Relaxed structures: Mg3Sc4Al

In Mg3Sc4Al, every Sc atom was replaced by Zr or Lu. Each began in the structure of Mg3Sc4Al, and the atoms and the lattice relaxed within its symmetry.

Mg3Sc4Al (P4/mmm), relaxed in PBEsol (our DFT code):
{"group": "P4/mmm", "cell": {"a": 3.479, "c": 14.261}, "sites": [["Al", "1d", 0.5, 0.5, 0.5], ["Mg", "1c", 0.5, 0.5, 0], ["Mg", "2h", 0.5, 0.5, 0.2577], ["Sc", "2g", 0, 0, 0.1302], ["Sc", "2g", 0, 0, 0.3862]]}

Mg3Sc4Al (P4/mmm), relaxed in rVV10 (Quantum ESPRESSO):
{"group": "P4/mmm", "cell": {"a": 3.499, "c": 14.29}, "sites": [["Al", "1d", 0.5, 0.5, 0.5], ["Mg", "1c", 0.5, 0.5, 0], ["Mg", "2h", 0.5, 0.5, 0.2574], ["Sc", "2g", 0, 0, 0.1301], ["Sc", "2g", 0, 0, 0.3853]]}

Mg3Sc4Al (P4/mmm), relaxed in MS-B86bl (VASP):
{"group": "P4/mmm", "cell": {"a": 3.552, "c": 14.374}, "sites": [["Al", "1d", 0.5, 0.5, 0.5], ["Mg", "1c", 0.5, 0.5, 0], ["Mg", "2h", 0.5, 0.5, 0.258], ["Sc", "2g", 0, 0, 0.1307], ["Sc", "2g", 0, 0, 0.386]]}

Mg3Sc4Al (P4/mmm), relaxed in HSE06 (our DFT code):
{"group": "P4/mmm", "cell": {"a": 3.525, "c": 14.274}, "sites": [["Al", "1d", 0.5, 0.5, 0.5], ["Mg", "1c", 0.5, 0.5, 0], ["Mg", "2h", 0.5, 0.5, 0.258], ["Sc", "2g", 0, 0, 0.1307], ["Sc", "2g", 0, 0, 0.3855]]}

Mg3Sc4Al (P4/mmm), relaxed in AM05 (SIESTA):
{"group": "P4/mmm", "cell": {"a": 3.491, "c": 14.27}, "sites": [["Al", "1d", 0.5, 0.5, 0.5], ["Mg", "1c", 0.5, 0.5, 0], ["Mg", "2h", 0.5, 0.5, 0.2572], ["Sc", "2g", 0, 0, 0.1297], ["Sc", "2g", 0, 0, 0.3859]]}

Mg3Zr4Al (P4/mmm), relaxed in PBEsol (our DFT code):
{"group": "P4/mmm", "cell": {"a": 3.482, "c": 13.579}, "sites": [["Al", "1d", 0.5, 0.5, 0.5], ["Mg", "1c", 0.5, 0.5, 0], ["Mg", "2h", 0.5, 0.5, 0.2548], ["Zr", "2g", 0, 0, 0.1289], ["Zr", "2g", 0, 0, 0.3815]]}

Mg3Zr4Al (P4/mmm), relaxed in rVV10 (Quantum ESPRESSO):
{"group": "P4/mmm", "cell": {"a": 3.512, "c": 13.741}, "sites": [["Al", "1d", 0.5, 0.5, 0.5], ["Mg", "1c", 0.5, 0.5, 0], ["Mg", "2h", 0.5, 0.5, 0.2545], ["Zr", "2g", 0, 0, 0.1285], ["Zr", "2g", 0, 0, 0.3812]]}

Mg3Zr4Al (P4/mmm), relaxed in MS-B86bl (VASP):
{"group": "P4/mmm", "cell": {"a": 3.511, "c": 13.828}, "sites": [["Al", "1d", 0.5, 0.5, 0.5], ["Mg", "1c", 0.5, 0.5, 0], ["Mg", "2h", 0.5, 0.5, 0.2548], ["Zr", "2g", 0, 0, 0.1289], ["Zr", "2g", 0, 0, 0.3819]]}

Mg3Zr4Al (P4/mmm), relaxed in AM05 (SIESTA):
{"group": "P4/mmm", "cell": {"a": 3.483, "c": 13.666}, "sites": [["Al", "1d", 0.5, 0.5, 0.5], ["Mg", "1c", 0.5, 0.5, 0], ["Mg", "2h", 0.5, 0.5, 0.2549], ["Zr", "2g", 0, 0, 0.129], ["Zr", "2g", 0, 0, 0.3821]]}

Mg3Lu4Al (P4/mmm), relaxed in PBEsol (our DFT code):
{"group": "P4/mmm", "cell": {"a": 3.597, "c": 14.716}, "sites": [["Al", "1d", 0.5, 0.5, 0.5], ["Lu", "2g", 0, 0, 0.129], ["Lu", "2g", 0, 0, 0.3855], ["Mg", "1c", 0.5, 0.5, 0], ["Mg", "2h", 0.5, 0.5, 0.257]]}

Mg3Lu4Al (P4/mmm), relaxed in MS-B86bl (VASP):
{"group": "P4/mmm", "cell": {"a": 3.665, "c": 14.725}, "sites": [["Al", "1d", 0.5, 0.5, 0.5], ["Lu", "2g", 0, 0, 0.1282], ["Lu", "2g", 0, 0, 0.3845], ["Mg", "1c", 0.5, 0.5, 0], ["Mg", "2h", 0.5, 0.5, 0.2562]]}

Mg3Lu4Al (P4/mmm), relaxed in HSE06 (our DFT code):
{"group": "P4/mmm", "cell": {"a": 3.673, "c": 14.845}, "sites": [["Al", "1d", 0.5, 0.5, 0.5], ["Lu", "2g", 0, 0, 0.13], ["Lu", "2g", 0, 0, 0.3852], ["Mg", "1c", 0.5, 0.5, 0], ["Mg", "2h", 0.5, 0.5, 0.2576]]}

Mg3Lu4Al (P4/mmm), relaxed in AM05 (SIESTA):
{"group": "P4/mmm", "cell": {"a": 3.579, "c": 14.853}, "sites": [["Al", "1d", 0.5, 0.5, 0.5], ["Lu", "2g", 0, 0, 0.1294], ["Lu", "2g", 0, 0, 0.3861], ["Mg", "1c", 0.5, 0.5, 0], ["Mg", "2h", 0.5, 0.5, 0.2574]]}

Mg3Lu4Al (P4/mmm), held on the lattice of Mg3Sc4Al, relaxed in r2SCAN (our DFT code):
{"group": "P4/mmm", "cell": {"a": 3.523, "c": 14.291}, "sites": [["Al", "1d", 0.5, 0.5, 0.5], ["Lu", "2g", 0, 0, 0.1284], ["Lu", "2g", 0, 0, 0.3833], ["Mg", "1c", 0.5, 0.5, 0], ["Mg", "2h", 0.5, 0.5, 0.2558]]}

Mg3Lu4Al (P4/mmm), held on the lattice of Mg3Sc4Al, relaxed in PBEsol (our DFT code):
{"group": "P4/mmm", "cell": {"a": 3.479, "c": 14.261}, "sites": [["Al", "1d", 0.5, 0.5, 0.5], ["Lu", "2g", 0, 0, 0.128], ["Lu", "2g", 0, 0, 0.3833], ["Mg", "1c", 0.5, 0.5, 0], ["Mg", "2h", 0.5, 0.5, 0.2554]]}

Mg3Lu4Al (P4/mmm), held on the lattice of Mg3Sc4Al, relaxed in MS-B86bl (VASP):
{"group": "P4/mmm", "cell": {"a": 3.553, "c": 14.371}, "sites": [["Al", "1d", 0.5, 0.5, 0.5], ["Lu", "2g", 0, 0, 0.1282], ["Lu", "2g", 0, 0, 0.3842], ["Mg", "1c", 0.5, 0.5, 0], ["Mg", "2h", 0.5, 0.5, 0.2562]]}

Mg3Lu4Al (P4/mmm), held on the lattice of Mg3Sc4Al, relaxed in AM05 (SIESTA):
{"group": "P4/mmm", "cell": {"a": 3.49, "c": 14.274}, "sites": [["Al", "1d", 0.5, 0.5, 0.5], ["Lu", "2g", 0, 0, 0.1282], ["Lu", "2g", 0, 0, 0.3837], ["Mg", "1c", 0.5, 0.5, 0], ["Mg", "2h", 0.5, 0.5, 0.2558]]}
